MgHg4Se5 (I-4m2)

MgHg4Se5 was derived from MgHg4Te5 (I-4m2) by replacing Te by Se.

How was it computed?
We optimised the atoms and lattice with plane-wave PBEsol in VASP, keeping the symmetry. We then ran the hybrid PBE0 (VASP) on the result. For comparison we relaxed it with the machine-learned potential PET-OMat-S.

Computing times, on virtual CPUs of a shared server
Method | k-points | One run
PBEsol (VASP) | 6×6×6 | 3.6 min on 1 CPU
PBE0 (VASP) | 3×3×3 | 2.9 min on 6 CPUs
PET-OMat-S | n/a | under 1 s on 1 CPU
One run is the wall time to compute the 10-atom cell from scratch, at fixed geometry with those k-points, plus any analysis of its bands, orbitals and charges, which differs between methods.

Spin-orbit coupling is left out of the properties listed below, though the crystal holds Hg.

Where are the atoms?
data_MgHg4Se5
_symmetry_space_group_name_H-M 'I-4m2'
_symmetry_Int_Tables_number 119
_cell_length_a 4.335
_cell_length_b 4.335
_cell_length_c 30.244
_cell_angle_alpha 90
_cell_angle_beta 90
_cell_angle_gamma 90
loop_
_atom_site_label
_atom_site_fract_x
_atom_site_fract_y
_atom_site_fract_z
Mg1 0 0 0.5
Se1 0 0.5 0.25
Se2 0.5 0 0.1481
Se3 0 0.5 0.0461
Hg1 0 0 0.0972
Hg2 0 0 0.301

Mg has 4 Se at 2.58 Å; Hg has 4 Se at 2.66 Å.

What does the calculation predict?
Band gap (eV): PBEsol gives 0.00, PBE0 gives 0.85
Formation energy (eV/atom): PBEsol gives −0.395, PET-OMat-S gives −0.400
Volume per atom (Å³): PBEsol gives 28.42, PET-OMat-S gives 30.00
Bulk modulus (GPa): PBEsol gives 50, PET-OMat-S gives 42
Shear modulus (GPa): PBEsol gives 14, PET-OMat-S gives 15
Debye temperature from elasticity (K): PBEsol gives 155, PET-OMat-S gives 160
Highest TO phonon at Γ (cm⁻¹): PBEsol gives 280, PET-OMat-S gives 271

It has no band gap in PBEsol. mBJ in the program VASP has no result, as it failed a test of convergence.

What is known of its stability?
At 0 K, PBEsol finds no imaginary vibration at the zone centre.